Relaxed structures: ZrRuSb

The amount of Pb in ZrRuSb was varied, by putting it in place of one Sb atom in cells of 24 and 12 atoms. In each cell the atoms and the lattice relaxed.

ZrRuSb (F-43m), relaxed in WC (Quantum ESPRESSO):
{"group": "F-43m", "cell": {"a": 6.282}, "sites": [["Ru", "4c", 0.25, 0.25, 0.25], ["Sb", "4b", 0, 0, 0.5], ["Zr", "4a", 0, 0, 0]]}

ZrRuSb (F-43m), relaxed in HSEsol (our DFT code):
{"group": "F-43m", "cell": {"a": 6.238}, "sites": [["Ru", "4c", 0.25, 0.25, 0.25], ["Sb", "4b", 0, 0, 0.5], ["Zr", "4a", 0, 0, 0]]}

Pb substituting for Sb in ZrRuSb (F-43m), 12.5% Pb, relaxed in r2SCAN (our DFT code):
{"group": "F-43m", "cell": {"a": 12.658}, "sites": [["Pb", "4d", 0.25, 0.25, 0.75], ["Ru", "16e", 0.1228, 0.1228, 0.6228], ["Ru", "16e", 0.1254, 0.1254, 0.1254], ["Sb", "4c", 0.25, 0.25, 0.25], ["Sb", "24f", 0, 0, 0.2483], ["Zr", "4a", 0, 0, 0], ["Zr", "4b", 0, 0, 0.5], ["Zr", "24g", 0.0038, 0.25, 0.25]]}

Pb substituting for Sb in ZrRuSb (F-43m), 12.5% Pb, relaxed in PBEsol (our DFT code):
{"group": "F-43m", "cell": {"a": 12.568}, "sites": [["Pb", "4d", 0.25, 0.25, 0.75], ["Ru", "16e", 0.1226, 0.1226, 0.6226], ["Ru", "16e", 0.1254, 0.1254, 0.1254], ["Sb", "4c", 0.25, 0.25, 0.25], ["Sb", "24f", 0, 0, 0.2482], ["Zr", "4a", 0, 0, 0], ["Zr", "4b", 0, 0, 0.5], ["Zr", "24g", 0.0031, 0.25, 0.25]]}

Pb substituting for Sb in ZrRuSb (F-43m), 12.5% Pb, relaxed in r2SCAN+SOC (our DFT code):
{"group": "F-43m", "cell": {"a": 12.655}, "sites": [["Pb", "4d", 0.25, 0.25, 0.75], ["Ru", "16e", 0.1227, 0.1227, 0.6227], ["Ru", "16e", 0.1255, 0.1255, 0.1255], ["Sb", "4c", 0.25, 0.25, 0.25], ["Sb", "24f", 0, 0, 0.2482], ["Zr", "4a", 0, 0, 0], ["Zr", "4b", 0, 0, 0.5], ["Zr", "24g", 0.0032, 0.25, 0.25]]}

Pb substituting for Sb in ZrRuSb (F-43m), 12.5% Pb, relaxed in HSE06 (our DFT code):
{"group": "F-43m", "cell": {"a": 12.596}, "sites": [["Pb", "4d", 0.25, 0.25, 0.75], ["Ru", "16e", 0.123, 0.123, 0.623], ["Ru", "16e", 0.1255, 0.1255, 0.1255], ["Sb", "4c", 0.25, 0.25, 0.25], ["Sb", "24f", 0, 0, 0.2477], ["Zr", "4a", 0, 0, 0], ["Zr", "4b", 0, 0, 0.5], ["Zr", "24g", 0.0054, 0.25, 0.25]]}

Pb substituting for Sb in ZrRuSb (F-43m), 25% Pb, relaxed in r2SCAN (our DFT code):
{"group": "P-43m", "cell": {"a": 6.343}, "sites": [["Pb", "1b", 0.5, 0.5, 0.5], ["Ru", "4e", 0.2458, 0.2458, 0.2458], ["Sb", "3d", 0, 0, 0.5], ["Zr", "1a", 0, 0, 0], ["Zr", "3c", 0, 0.5, 0.5]]}

Pb substituting for Sb in ZrRuSb (F-43m), 25% Pb, relaxed in PBEsol (our DFT code):
{"group": "P-43m", "cell": {"a": 6.297}, "sites": [["Pb", "1b", 0.5, 0.5, 0.5], ["Ru", "4e", 0.2457, 0.2457, 0.2457], ["Sb", "3d", 0, 0, 0.5], ["Zr", "1a", 0, 0, 0], ["Zr", "3c", 0, 0.5, 0.5]]}

Pb substituting for Sb in ZrRuSb (F-43m), 25% Pb, relaxed in WC (Quantum ESPRESSO):
{"group": "P-43m", "cell": {"a": 6.309}, "sites": [["Pb", "1b", 0.5, 0.5, 0.5], ["Ru", "4e", 0.2458, 0.2458, 0.2458], ["Sb", "3d", 0, 0, 0.5], ["Zr", "1a", 0, 0, 0], ["Zr", "3c", 0, 0.5, 0.5]]}

Pb substituting for Sb in ZrRuSb (F-43m), 25% Pb, relaxed in r2SCAN+SOC (our DFT code):
{"group": "P-43m", "cell": {"a": 6.34}, "sites": [["Pb", "1b", 0.5, 0.5, 0.5], ["Ru", "4e", 0.2461, 0.2461, 0.2461], ["Sb", "3d", 0, 0, 0.5], ["Zr", "1a", 0, 0, 0], ["Zr", "3c", 0, 0.5, 0.5]]}

Pb substituting for Sb in ZrRuSb (F-43m), 25% Pb, relaxed in HSE06 (our DFT code):
{"group": "P-43m", "cell": {"a": 6.312}, "sites": [["Pb", "1b", 0.5, 0.5, 0.5], ["Ru", "4e", 0.2463, 0.2463, 0.2463], ["Sb", "3d", 0, 0, 0.5], ["Zr", "1a", 0, 0, 0], ["Zr", "3c", 0, 0.5, 0.5]]}

Pb substituting for Sb in ZrRuSb (F-43m), 25% Pb, relaxed in HSEsol (our DFT code):
{"group": "P-43m", "cell": {"a": 6.267}, "sites": [["Pb", "1b", 0.5, 0.5, 0.5], ["Ru", "4e", 0.2462, 0.2462, 0.2462], ["Sb", "3d", 0, 0, 0.5], ["Zr", "1a", 0, 0, 0], ["Zr", "3c", 0, 0.5, 0.5]]}
